Tetragonal TaNb2B2 from first principles

This crystal was derived from Nb3B2 (P4/mbm) by replacing 33.3% of the Nb by Ta in an ordered pattern.

How was it computed?
The geometry is from PBE (VASP, 520 eV cutoff) under symmetry constraints. Values from the machine-learned potential PET-OMat-S follow a separate relaxation.

Computing times, on virtual CPUs of a shared server
Method | k-points | One run
PBE (VASP) | 5×5×9 | 1.7 min on 1 CPU
PET-OMat-S | n/a | under 1 s on 1 CPU
One run is the wall time to compute the 10-atom cell from scratch, at fixed geometry with those k-points, plus any analysis of its bands, orbitals and charges, which differs between methods.

The density of states is a broadened average over interpolated bands, and can be 20% or more from the value at the Fermi level itself.

Where are the atoms?
The crystal is tetragonal (P4/mbm). Its primitive cell in POSCAR format:
TaNb2B2
1.0
6.2076 0 0
0 6.2076 0
0 0 3.3075
B Ta Nb
4 2 4
Direct
0.6067 0.1067 0
0.8933 0.6067 0
0.1067 0.3933 0
0.3933 0.8933 0
0 0 0
0.5 0.5 0
0.8227 0.3227 0.5
0.6773 0.8227 0.5
0.3227 0.1773 0.5
0.1773 0.6773 0.5

What does the calculation predict?
Method | Formation energy (eV/atom) | Volume per atom (Å³) | Bulk modulus (GPa) | Density of states within 0.4 eV of E_F (states/eV per atom)
PBE | −0.672 | 12.75 | n/a | 0.30
PET-OMat-S | −0.646 | 12.83 | 252 | n/a

It has no band gap in PBE, and the states at the Fermi level are mainly Nb d and Ta d.

What is known of its stability?
At 0 K, PET-OMat-S finds no imaginary vibration in a supercell of 20 atoms. Its PBE energy of mixing from Nb3B2 and Ta3B2 in the P4/mbm structure is −5 meV/atom.